Relaxed structures: CuGaI4

Sheets with different numbers of (100) layers were taken from layered CuGaI4, stacked as in the bulk. Indices refer to the conventional cell of the ordered crystal (C2/m). On the hexagonal axes of the simpler crystal in which Cu and Ga aren't told apart, (100) is of the type {0001}. Each sheet stands free in vacuum, and its atoms and in-plane lattice relaxed.

A sheet of CuGaI4 (C2/m), 2 layers, relaxed in PBE+D3(BJ) (VASP):
12
Lattice="3.9837 0 0 0 6.94 0 0 0 23.0267" pbc="T T F"
I 1.992 5.814 6.441
I 0 2.324 6.653
Ga 0 6.915 8.117
Cu 1.992 3.355 8.358
I 0 4.641 9.747
I 1.992 1.094 9.858
I 0 0.041 13.169
I 1.992 3.434 13.279
Cu 0 4.72 14.669
Ga 1.992 1.161 14.91
I 1.992 5.751 16.374
I 0 2.261 16.586
